Monoclinic Ti2SSeTe2 from first principles

This crystal was derived from Hf2SSeTe2 (Pm; itself made from HfSTe by substitution) by replacing Hf by Ti.

We optimised the atoms and lattice with plane-wave r2SCAN+D3(BJ) in our DFT code, keeping the symmetry. We then ran LDA+SOC (GPAW) on the result. For comparison we relaxed it with the hybrid HSE06+D3(BJ) (our DFT code) and rVV10 (our DFT code).

Computing times, on virtual CPUs of a shared AMD EPYC server
Method | k-points | One run
r2SCAN+D3(BJ) (our DFT code) | 5×9×5 | 83 s on 1 CPU
rVV10 (our DFT code) | 5×9×5 | 51 s on 1 CPU
LDA+SOC (GPAW) | 5×9×5 | not given
r2SCAN+rVV10 (our DFT code) | 5×9×5 | 64 s on 1 CPU
HSE06+D3(BJ) (our DFT code) | 5×9×5 | 94 s on 4 CPUs
PBEsol+DMFT (w2dynamics) | 10×6×6 | not given
One run is the wall time to compute the 6-atom cell from scratch, at fixed geometry with those k-points, plus any analysis of its bands, orbitals and charges, which differs between methods. DMFT's k-points and times are for primitive cells, which can have fewer atoms, and one run covers its bands and all the iterations of its loop.

The formation energy's elemental references include the S8 molecule. HSE06+D3(BJ) (our DFT code): In tests on layered crystals, this functional made a layer's own lattice about 1% too small, and put the layers about 3% too close. HSE06+D3(BJ) tends to make a metal's bands too wide and its moments too large, so a GGA is often nearer to measurement. The density of states is a broadened average over interpolated bands, and can be 20% or more from the value at the Fermi level itself.

The crystal is monoclinic (Pm). Its primitive cell in fractional coordinates:
a, b, c = 6.343, 3.618, 6.256 Å; α, β, γ = 90°, 90.15°, 90°
S 0.2217 0 0.334
Se 0.2467 0.5 0.8338
Te 0.7409 0 0.9997
Te 0.7349 0.5 0.4992
Ti 0.0294 0.5 0.1718
Ti 0.0264 0 0.6615

At 0 K, r2SCAN+D3(BJ) finds no imaginary vibration at the zone centre.

Property | r2SCAN+D3(BJ) | HSE06+D3(BJ) | rVV10 | LDA+SOC
Formation energy (eV/atom) | −1.149 | −1.140 | −0.970 | n/a
Volume per atom (Å³) | 23.93 | 21.93 | 24.70 | n/a
Bulk modulus (GPa) | n/a | n/a | 34 | n/a
Density of states at E_F (states/eV per atom) | 0.32 | 0.21 | 0.42 | 0.41
Shear modulus (GPa) | n/a | n/a | 19 | n/a
Highest phonon at Γ (cm⁻¹) | 344 | n/a | 320 | n/a

It has no band gap in r2SCAN+D3(BJ), and the states at the Fermi level are mainly Ti d. It has none in HSE06+D3(BJ) either. Dynamical mean-field theory (PBEsol+DMFT in w2dynamics; U = 3.7 eV and J = 0.57 eV on Ti d; a static U of 3 eV on S p and 3 eV on Se p and 2 eV on Te p) describes the paramagnet at 600 K. Such results depend on U and J, and some true Mott insulators stay metals. The paramagnet is a Fermi liquid. It has a mass enhancement of 1.1 and no large unscreened d moment.